Relaxed structures: CaZnIn5

In CaZnIn5, every Zn atom was replaced by Li, Al or Ga. Each began in the structure of CaZnIn5, and the atoms and the lattice relaxed within its symmetry.

CaZnIn5 (P4/mmm), relaxed in PBEsol (our DFT code):
{"group": "P4/mmm", "cell": {"a": 4.814, "c": 7.342}, "sites": [["Ca", "1a", 0, 0, 0], ["In", "1c", 0.5, 0.5, 0], ["In", "4i", 0, 0.5, 0.2932], ["Zn", "1b", 0, 0, 0.5]]}

CaZnIn5 (P4/mmm), relaxed in AM05 (VASP):
{"group": "P4/mmm", "cell": {"a": 4.824, "c": 7.346}, "sites": [["Ca", "1a", 0, 0, 0], ["In", "1c", 0.5, 0.5, 0], ["In", "4i", 0, 0.5, 0.2932], ["Zn", "1b", 0, 0, 0.5]]}

CaLiIn5 (P4/mmm), relaxed in PBEsol (our DFT code):
{"group": "P4/mmm", "cell": {"a": 4.726, "c": 7.484}, "sites": [["Ca", "1a", 0, 0, 0], ["In", "1c", 0.5, 0.5, 0], ["In", "4i", 0, 0.5, 0.2958], ["Li", "1b", 0, 0, 0.5]]}

CaLiIn5 (P4/mmm), relaxed in AM05 (VASP):
{"group": "P4/mmm", "cell": {"a": 4.747, "c": 7.461}, "sites": [["Ca", "1a", 0, 0, 0], ["In", "1c", 0.5, 0.5, 0], ["In", "4i", 0, 0.5, 0.2954], ["Li", "1b", 0, 0, 0.5]]}

CaAlIn5 (P4/mmm), relaxed in PBEsol (our DFT code):
{"group": "P4/mmm", "cell": {"a": 4.771, "c": 7.657}, "sites": [["Al", "1b", 0, 0, 0.5], ["Ca", "1a", 0, 0, 0], ["In", "1c", 0.5, 0.5, 0], ["In", "4i", 0, 0.5, 0.2915]]}

CaAlIn5 (P4/mmm), relaxed in AM05 (VASP):
{"group": "P4/mmm", "cell": {"a": 4.775, "c": 7.67}, "sites": [["Al", "1b", 0, 0, 0.5], ["Ca", "1a", 0, 0, 0], ["In", "1c", 0.5, 0.5, 0], ["In", "4i", 0, 0.5, 0.2919]]}

CaGaIn5 (P4/mmm), relaxed in PBEsol (our DFT code):
{"group": "P4/mmm", "cell": {"a": 4.772, "c": 7.707}, "sites": [["Ca", "1a", 0, 0, 0], ["Ga", "1b", 0, 0, 0.5], ["In", "1c", 0.5, 0.5, 0], ["In", "4i", 0, 0.5, 0.2907]]}

CaGaIn5 (P4/mmm), relaxed in AM05 (VASP):
{"group": "P4/mmm", "cell": {"a": 4.778, "c": 7.722}, "sites": [["Ca", "1a", 0, 0, 0], ["Ga", "1b", 0, 0, 0.5], ["In", "1c", 0.5, 0.5, 0], ["In", "4i", 0, 0.5, 0.291]]}

CaLiIn5 (P4/mmm), held on the lattice of CaZnIn5, relaxed in r2SCAN (our DFT code):
{"group": "P4/mmm", "cell": {"a": 4.859, "c": 7.404}, "sites": [["Ca", "1a", 0, 0, 0], ["In", "1c", 0.5, 0.5, 0], ["In", "4i", 0, 0.5, 0.2952], ["Li", "1b", 0, 0, 0.5]]}

CaLiIn5 (P4/mmm), held on the lattice of CaZnIn5, relaxed in PBEsol (our DFT code):
{"group": "P4/mmm", "cell": {"a": 4.814, "c": 7.342}, "sites": [["Ca", "1a", 0, 0, 0], ["In", "1c", 0.5, 0.5, 0], ["In", "4i", 0, 0.5, 0.2945], ["Li", "1b", 0, 0, 0.5]]}

CaLiIn5 (P4/mmm), held on the lattice of CaZnIn5, relaxed in AM05 (VASP):
{"group": "P4/mmm", "cell": {"a": 4.826, "c": 7.344}, "sites": [["Ca", "1a", 0, 0, 0], ["In", "1c", 0.5, 0.5, 0], ["In", "4i", 0, 0.5, 0.2946], ["Li", "1b", 0, 0, 0.5]]}
